Computed properties of Hf2Ru5N7 (C2/m)

Hf2Ru5N7 was modelled from Hf2Nb5N7 (C2/m; itself made from NbN by substitution) by replacing Nb by Ru.

The geometry is from PBE (our DFT code, 420 eV cutoff) under symmetry constraints. Values from the machine-learned potential PET-OMAD-S and r2SCAN (our DFT code) follow a separate relaxation.

Computing times, on virtual CPUs of a shared Intel Xeon (Granite Rapids) server
Method | k-points | One run
PBE (our DFT code) | 11×11×4 | 3.5 min on 2 CPUs
r2SCAN (our DFT code) | 11×11×4 | 2.3 min on 4 CPUs
PET-OMAD-S | n/a | under 1 s on 1 CPU
One run is the wall time to compute the 14-atom cell from scratch, at fixed geometry with those k-points, plus any analysis of its bands, orbitals and charges, which differs between methods.

A machine-learned potential finds that this structure, once disturbed, distorts and gains at least 54 meV per atom. The density of states is a broadened average over interpolated bands, and can be 20% or more from the value at the Fermi level itself.

The crystal is monoclinic (C2/m). Its primitive cell in POSCAR format:
Hf2Ru5N7
1.0
4.7598 -1.6037 -0.0762
4.7598 1.6037 -0.0762
-0.9848 0 9.498
N Ru Hf
7 5 2
Direct
0.5427 0.5427 0.786
0.8552 0.8552 0.9284
0.1448 0.1448 0.0716
0.4573 0.4573 0.214
0.7116 0.7116 0.3931
0 0 0.5
0.2884 0.2884 0.6069
0.5 0.5 0
0.0985 0.0985 0.291
0.3582 0.3582 0.4148
0.6418 0.6418 0.5852
0.9015 0.9015 0.709
0.7961 0.7961 0.1508
0.2039 0.2039 0.8492

At 0 K, PET-OMAD-S finds it unstable, with imaginary vibration at the zone centre (down to 314i cm⁻¹).

Method | Formation energy (eV/atom) | Volume per atom (Å³) | Bulk modulus (GPa) | Density of states within 0.4 eV of E_F (states/eV per atom)
PBE | −0.008 | 10.34 | n/a | 0.49
PET-OMAD-S | −0.219 | 9.95 | 274 | n/a
r2SCAN | −0.190 | 10.22 | n/a | 0.38

It has no band gap in PBE, and the states at the Fermi level are mainly Ru d. In VASP, PBE gives a formation energy of −0.062 eV/atom.